Crystal record: MgAgZn (I4mm)

MgAgZn was modelled from MgRhZn (I4mm) by replacing Rh by Ag.

We optimised the atoms and lattice with plane-wave r2SCAN in our DFT code, keeping the symmetry. For comparison we relaxed it with PBEsol (our DFT code).

Computing times, on virtual CPUs of a shared AMD EPYC server
Method | k-points | One run
r2SCAN (our DFT code) | 11×11×11 | 37 s on 1 CPU
PBEsol (our DFT code) | 11×11×11 | 20 s on 1 CPU
SCAN+rVV10 (VASP) | 11×11×11 | not given
rSCAN (GPAW) | 11×11×11 | not given
HSE06 (our DFT code) | 9×9×9 | 40 s on 4 CPUs
HISS (our DFT code) | 9×9×9 | 38 s on 4 CPUs
One run is the wall time to compute the 3-atom cell from scratch, at fixed geometry with those k-points, plus any analysis of its bands, orbitals and charges, which differs between methods.

The plasma energy is the unscreened one, from the bands' slopes on the Fermi surface, which was sampled on a fine grid of its own, and not on the k-mesh. It is not the plasmon's energy, which is shifted by transitions between bands. Among metals that have been measured, Drude fits to optical data mostly come within 10% of such values for simple and noble metals. They are up to about 40% lower for transition metals and their compounds, and lower still for strongly correlated ones. The mean over directions is a root mean square. The product ρλ of resistivity and mean free path follows from the Fermi surface alone, which was sampled on a fine grid of its own, and not on the k-mesh. It assumes one mean free path λ for all electrons, and gives neither ρ nor λ by itself. The smaller it is, the less resistivity a thin film's or wire's surfaces add. As a guide to real films it is rough: among metals that have been measured, fits to resistivity against thickness match it for some, and are larger for most, at times tenfold. The mean over directions is a harmonic one.

The crystal is tetragonal (I4mm). Its primitive cell in extended XYZ format, in Å:
3
Lattice="0 -3.3365 0 -3.3365 0 0 1.6682 -1.6682 -4.5226" pbc="T T T"
Mg -1.668 -1.668 -4.443
Zn 0 -3.336 -2.884
Ag -1.668 -1.668 -1.494

Formation energy (eV/atom): r2SCAN gives −0.121, PBEsol gives −0.149
Volume per atom (Å³): r2SCAN gives 16.78, PBEsol gives 16.50
Drude plasma energy (mean over directions), in eV: r2SCAN gives 7.78, PBEsol gives 7.71
Resistivity times mean free path, ρλ (mean over directions), in 10⁻¹⁶ Ω m²: r2SCAN gives 10.2, PBEsol gives 10.0

It has no band gap in r2SCAN. It has none in HSE06 or HISS either.

At 0 K, PBEsol finds an imaginary vibration in a supercell of 192 atoms, which may only come from too few k-points, though PBEsol in the program VASP finds no imaginary vibration at the zone centre.